Relaxed structures: Mg4Sc5Ni

A uniaxial stress strained Mg4Sc5Ni along [001]. Positive strain is tensile. Indices refer to the conventional cell of the ordered crystal (P4/mmm). The atoms and the rest of the lattice relaxed, so that the only stress is the imposed one.

Mg4Sc5Ni (P4/mmm), relaxed in r2SCAN (our DFT code):
{"group": "P4/mmm", "cell": {"a": 3.222, "c": 21.055}, "sites": [["Mg", "2h", 0.5, 0.5, 0.1068], ["Mg", "2h", 0.5, 0.5, 0.3189], ["Ni", "1d", 0.5, 0.5, 0.5], ["Sc", "1a", 0, 0, 0], ["Sc", "2g", 0, 0, 0.2135], ["Sc", "2g", 0, 0, 0.4292]]}

Mg4Sc5Ni (P4/mmm), relaxed in PBEsol (VASP):
{"group": "P4/mmm", "cell": {"a": 3.202, "c": 20.776}, "sites": [["Mg", "2h", 0.5, 0.5, 0.1066], ["Mg", "2h", 0.5, 0.5, 0.3185], ["Ni", "1d", 0.5, 0.5, 0.5], ["Sc", "1a", 0, 0, 0], ["Sc", "2g", 0, 0, 0.2131], ["Sc", "2g", 0, 0, 0.4288]]}

Mg4Sc5Ni (P4/mmm), relaxed in LDA (our DFT code):
{"group": "P4/mmm", "cell": {"a": 3.156, "c": 20.477}, "sites": [["Mg", "2h", 0.5, 0.5, 0.1067], ["Mg", "2h", 0.5, 0.5, 0.3185], ["Ni", "1d", 0.5, 0.5, 0.5], ["Sc", "1a", 0, 0, 0], ["Sc", "2g", 0, 0, 0.2132], ["Sc", "2g", 0, 0, 0.4288]]}

Mg4Sc5Ni (P4/mmm), relaxed in r2SCAN+rVV10 (our DFT code):
{"group": "P4/mmm", "cell": {"a": 3.214, "c": 20.995}, "sites": [["Mg", "2h", 0.5, 0.5, 0.1068], ["Mg", "2h", 0.5, 0.5, 0.319], ["Ni", "1d", 0.5, 0.5, 0.5], ["Sc", "1a", 0, 0, 0], ["Sc", "2g", 0, 0, 0.2136], ["Sc", "2g", 0, 0, 0.4291]]}

Mg4Sc5Ni (P4/mmm), relaxed in HSE06 (our DFT code):
{"group": "P4/mmm", "cell": {"a": 3.218, "c": 21.198}, "sites": [["Mg", "2h", 0.5, 0.5, 0.1066], ["Mg", "2h", 0.5, 0.5, 0.3187], ["Ni", "1d", 0.5, 0.5, 0.5], ["Sc", "1a", 0, 0, 0], ["Sc", "2g", 0, 0, 0.2132], ["Sc", "2g", 0, 0, 0.4296]]}

Mg4Sc5Ni (P4/mmm), relaxed in vdW-DF-C09 (SIESTA):
{"group": "P4/mmm", "cell": {"a": 3.183, "c": 20.937}, "sites": [["Mg", "2h", 0.5, 0.5, 0.107], ["Mg", "2h", 0.5, 0.5, 0.3196], ["Ni", "1d", 0.5, 0.5, 0.5], ["Sc", "1a", 0, 0, 0], ["Sc", "2g", 0, 0, 0.2139], ["Sc", "2g", 0, 0, 0.4293]]}

Mg4Sc5Ni (P4/mmm), -1% uniaxial strain along [001], relaxed in r2SCAN (our DFT code):
{"group": "P4/mmm", "cell": {"a": 3.234, "c": 20.846}, "sites": [["Mg", "2h", 0.5, 0.5, 0.1067], ["Mg", "2h", 0.5, 0.5, 0.3187], ["Ni", "1d", 0.5, 0.5, 0.5], ["Sc", "1a", 0, 0, 0], ["Sc", "2g", 0, 0, 0.2134], ["Sc", "2g", 0, 0, 0.4287]]}

Mg4Sc5Ni (P4/mmm), -1% uniaxial strain along [001], relaxed in PBEsol (VASP):
{"group": "P4/mmm", "cell": {"a": 3.213, "c": 20.568}, "sites": [["Mg", "2h", 0.5, 0.5, 0.1066], ["Mg", "2h", 0.5, 0.5, 0.3183], ["Ni", "1d", 0.5, 0.5, 0.5], ["Sc", "1a", 0, 0, 0], ["Sc", "2g", 0, 0, 0.2131], ["Sc", "2g", 0, 0, 0.4283]]}

Mg4Sc5Ni (P4/mmm), -1% uniaxial strain along [001], relaxed in LDA (our DFT code):
{"group": "P4/mmm", "cell": {"a": 3.168, "c": 20.272}, "sites": [["Mg", "2h", 0.5, 0.5, 0.1066], ["Mg", "2h", 0.5, 0.5, 0.3183], ["Ni", "1d", 0.5, 0.5, 0.5], ["Sc", "1a", 0, 0, 0], ["Sc", "2g", 0, 0, 0.2132], ["Sc", "2g", 0, 0, 0.4284]]}

Mg4Sc5Ni (P4/mmm), -1% uniaxial strain along [001], relaxed in r2SCAN+rVV10 (our DFT code):
{"group": "P4/mmm", "cell": {"a": 3.225, "c": 20.787}, "sites": [["Mg", "2h", 0.5, 0.5, 0.1068], ["Mg", "2h", 0.5, 0.5, 0.3189], ["Ni", "1d", 0.5, 0.5, 0.5], ["Sc", "1a", 0, 0, 0], ["Sc", "2g", 0, 0, 0.2136], ["Sc", "2g", 0, 0, 0.4286]]}

Mg4Sc5Ni (P4/mmm), -1% uniaxial strain along [001], relaxed in HSE06 (our DFT code):
{"group": "P4/mmm", "cell": {"a": 3.229, "c": 20.976}, "sites": [["Mg", "2h", 0.5, 0.5, 0.1065], ["Mg", "2h", 0.5, 0.5, 0.3185], ["Ni", "1d", 0.5, 0.5, 0.5], ["Sc", "1a", 0, 0, 0], ["Sc", "2g", 0, 0, 0.213], ["Sc", "2g", 0, 0, 0.429]]}

Mg4Sc5Ni (P4/mmm), -1% uniaxial strain along [001], relaxed in vdW-DF-C09 (SIESTA):
{"group": "P4/mmm", "cell": {"a": 3.195, "c": 20.729}, "sites": [["Mg", "2h", 0.5, 0.5, 0.1071], ["Mg", "2h", 0.5, 0.5, 0.3195], ["Ni", "1d", 0.5, 0.5, 0.5], ["Sc", "1a", 0, 0, 0], ["Sc", "2g", 0, 0, 0.2141], ["Sc", "2g", 0, 0, 0.4289]]}

Mg4Sc5Ni (P4/mmm), +1% uniaxial strain along [001], relaxed in r2SCAN (our DFT code):
{"group": "P4/mmm", "cell": {"a": 3.211, "c": 21.267}, "sites": [["Mg", "2h", 0.5, 0.5, 0.1067], ["Mg", "2h", 0.5, 0.5, 0.3191], ["Ni", "1d", 0.5, 0.5, 0.5], ["Sc", "1a", 0, 0, 0], ["Sc", "2g", 0, 0, 0.2135], ["Sc", "2g", 0, 0, 0.4296]]}

Mg4Sc5Ni (P4/mmm), +1% uniaxial strain along [001], relaxed in PBEsol (VASP):
{"group": "P4/mmm", "cell": {"a": 3.191, "c": 20.984}, "sites": [["Mg", "2h", 0.5, 0.5, 0.1066], ["Mg", "2h", 0.5, 0.5, 0.3187], ["Ni", "1d", 0.5, 0.5, 0.5], ["Sc", "1a", 0, 0, 0], ["Sc", "2g", 0, 0, 0.2131], ["Sc", "2g", 0, 0, 0.4292]]}

Mg4Sc5Ni (P4/mmm), +1% uniaxial strain along [001], relaxed in LDA (our DFT code):
{"group": "P4/mmm", "cell": {"a": 3.145, "c": 20.682}, "sites": [["Mg", "2h", 0.5, 0.5, 0.1066], ["Mg", "2h", 0.5, 0.5, 0.3187], ["Ni", "1d", 0.5, 0.5, 0.5], ["Sc", "1a", 0, 0, 0], ["Sc", "2g", 0, 0, 0.2132], ["Sc", "2g", 0, 0, 0.4292]]}

Mg4Sc5Ni (P4/mmm), +1% uniaxial strain along [001], relaxed in r2SCAN+rVV10 (our DFT code):
{"group": "P4/mmm", "cell": {"a": 3.203, "c": 21.207}, "sites": [["Mg", "2h", 0.5, 0.5, 0.1068], ["Mg", "2h", 0.5, 0.5, 0.3192], ["Ni", "1d", 0.5, 0.5, 0.5], ["Sc", "1a", 0, 0, 0], ["Sc", "2g", 0, 0, 0.2136], ["Sc", "2g", 0, 0, 0.4295]]}

Mg4Sc5Ni (P4/mmm), +1% uniaxial strain along [001], relaxed in HSE06 (our DFT code):
{"group": "P4/mmm", "cell": {"a": 3.208, "c": 21.4}, "sites": [["Mg", "2h", 0.5, 0.5, 0.1066], ["Mg", "2h", 0.5, 0.5, 0.3189], ["Ni", "1d", 0.5, 0.5, 0.5], ["Sc", "1a", 0, 0, 0], ["Sc", "2g", 0, 0, 0.2132], ["Sc", "2g", 0, 0, 0.43]]}

Mg4Sc5Ni (P4/mmm), +1% uniaxial strain along [001], relaxed in vdW-DF-C09 (SIESTA):
{"group": "P4/mmm", "cell": {"a": 3.173, "c": 21.148}, "sites": [["Mg", "2h", 0.5, 0.5, 0.1069], ["Mg", "2h", 0.5, 0.5, 0.3197], ["Ni", "1d", 0.5, 0.5, 0.5], ["Sc", "1a", 0, 0, 0], ["Sc", "2g", 0, 0, 0.2139], ["Sc", "2g", 0, 0, 0.4297]]}

Mg4Sc5Ni (P4/mmm), +2% uniaxial strain along [001], relaxed in r2SCAN (our DFT code):
{"group": "P4/mmm", "cell": {"a": 3.201, "c": 21.477}, "sites": [["Mg", "2h", 0.5, 0.5, 0.1068], ["Mg", "2h", 0.5, 0.5, 0.3192], ["Ni", "1d", 0.5, 0.5, 0.5], ["Sc", "1a", 0, 0, 0], ["Sc", "2g", 0, 0, 0.2135], ["Sc", "2g", 0, 0, 0.43]]}

Mg4Sc5Ni (P4/mmm), +2% uniaxial strain along [001], relaxed in PBEsol (VASP):
{"group": "P4/mmm", "cell": {"a": 3.18, "c": 21.192}, "sites": [["Mg", "2h", 0.5, 0.5, 0.1066], ["Mg", "2h", 0.5, 0.5, 0.3189], ["Ni", "1d", 0.5, 0.5, 0.5], ["Sc", "1a", 0, 0, 0], ["Sc", "2g", 0, 0, 0.2132], ["Sc", "2g", 0, 0, 0.4296]]}

Mg4Sc5Ni (P4/mmm), +2% uniaxial strain along [001], relaxed in LDA (our DFT code):
{"group": "P4/mmm", "cell": {"a": 3.134, "c": 20.886}, "sites": [["Mg", "2h", 0.5, 0.5, 0.1067], ["Mg", "2h", 0.5, 0.5, 0.3189], ["Ni", "1d", 0.5, 0.5, 0.5], ["Sc", "1a", 0, 0, 0], ["Sc", "2g", 0, 0, 0.2133], ["Sc", "2g", 0, 0, 0.4296]]}

Mg4Sc5Ni (P4/mmm), +2% uniaxial strain along [001], relaxed in r2SCAN+rVV10 (our DFT code):
{"group": "P4/mmm", "cell": {"a": 3.192, "c": 21.417}, "sites": [["Mg", "2h", 0.5, 0.5, 0.1068], ["Mg", "2h", 0.5, 0.5, 0.3194], ["Ni", "1d", 0.5, 0.5, 0.5], ["Sc", "1a", 0, 0, 0], ["Sc", "2g", 0, 0, 0.2136], ["Sc", "2g", 0, 0, 0.4299]]}

Mg4Sc5Ni (P4/mmm), +2% uniaxial strain along [001], relaxed in HSE06 (our DFT code):
{"group": "P4/mmm", "cell": {"a": 3.198, "c": 21.611}, "sites": [["Mg", "2h", 0.5, 0.5, 0.1066], ["Mg", "2h", 0.5, 0.5, 0.3192], ["Ni", "1d", 0.5, 0.5, 0.5], ["Sc", "1a", 0, 0, 0], ["Sc", "2g", 0, 0, 0.2132], ["Sc", "2g", 0, 0, 0.4304]]}

Mg4Sc5Ni (P4/mmm), +2% uniaxial strain along [001], relaxed in vdW-DF-C09 (SIESTA):
{"group": "P4/mmm", "cell": {"a": 3.163, "c": 21.357}, "sites": [["Mg", "2h", 0.5, 0.5, 0.1069], ["Mg", "2h", 0.5, 0.5, 0.3198], ["Ni", "1d", 0.5, 0.5, 0.5], ["Sc", "1a", 0, 0, 0], ["Sc", "2g", 0, 0, 0.2138], ["Sc", "2g", 0, 0, 0.4301]]}

Mg4Sc5Ni (P4/mmm), +2% uniaxial strain along [001], other dimensions held, relaxed in r2SCAN (our DFT code):
{"group": "P4/mmm", "cell": {"a": 3.222, "c": 21.477}, "sites": [["Mg", "2h", 0.5, 0.5, 0.1068], ["Mg", "2h", 0.5, 0.5, 0.3192], ["Ni", "1d", 0.5, 0.5, 0.5], ["Sc", "1a", 0, 0, 0], ["Sc", "2g", 0, 0, 0.2136], ["Sc", "2g", 0, 0, 0.4301]]}

Mg4Sc5Ni (P4/mmm), +2% uniaxial strain along [001], other dimensions held, relaxed in PBEsol (VASP):
{"group": "P4/mmm", "cell": {"a": 3.202, "c": 21.192}, "sites": [["Mg", "2h", 0.5, 0.5, 0.1067], ["Mg", "2h", 0.5, 0.5, 0.3189], ["Ni", "1d", 0.5, 0.5, 0.5], ["Sc", "1a", 0, 0, 0], ["Sc", "2g", 0, 0, 0.2133], ["Sc", "2g", 0, 0, 0.4297]]}

Mg4Sc5Ni (P4/mmm), +2% uniaxial strain along [001], other dimensions held, relaxed in LDA (our DFT code):
{"group": "P4/mmm", "cell": {"a": 3.156, "c": 20.886}, "sites": [["Mg", "2h", 0.5, 0.5, 0.1067], ["Mg", "2h", 0.5, 0.5, 0.3189], ["Ni", "1d", 0.5, 0.5, 0.5], ["Sc", "1a", 0, 0, 0], ["Sc", "2g", 0, 0, 0.2134], ["Sc", "2g", 0, 0, 0.4298]]}

Mg4Sc5Ni (P4/mmm), +2% uniaxial strain along [001], other dimensions held, relaxed in r2SCAN+rVV10 (our DFT code):
{"group": "P4/mmm", "cell": {"a": 3.214, "c": 21.417}, "sites": [["Mg", "2h", 0.5, 0.5, 0.1069], ["Mg", "2h", 0.5, 0.5, 0.3194], ["Ni", "1d", 0.5, 0.5, 0.5], ["Sc", "1a", 0, 0, 0], ["Sc", "2g", 0, 0, 0.2137], ["Sc", "2g", 0, 0, 0.43]]}

Mg4Sc5Ni (P4/mmm), +2% uniaxial strain along [001], other dimensions held, relaxed in HSE06 (our DFT code):
{"group": "P4/mmm", "cell": {"a": 3.219, "c": 21.611}, "sites": [["Mg", "2h", 0.5, 0.5, 0.1066], ["Mg", "2h", 0.5, 0.5, 0.3191], ["Ni", "1d", 0.5, 0.5, 0.5], ["Sc", "1a", 0, 0, 0], ["Sc", "2g", 0, 0, 0.2132], ["Sc", "2g", 0, 0, 0.4305]]}

Mg4Sc5Ni (P4/mmm), +2% uniaxial strain along [001], other dimensions held, relaxed in vdW-DF-C09 (SIESTA):
{"group": "P4/mmm", "cell": {"a": 3.183, "c": 21.357}, "sites": [["Mg", "2h", 0.5, 0.5, 0.107], ["Mg", "2h", 0.5, 0.5, 0.3198], ["Ni", "1d", 0.5, 0.5, 0.5], ["Sc", "1a", 0, 0, 0], ["Sc", "2g", 0, 0, 0.214], ["Sc", "2g", 0, 0, 0.4302]]}
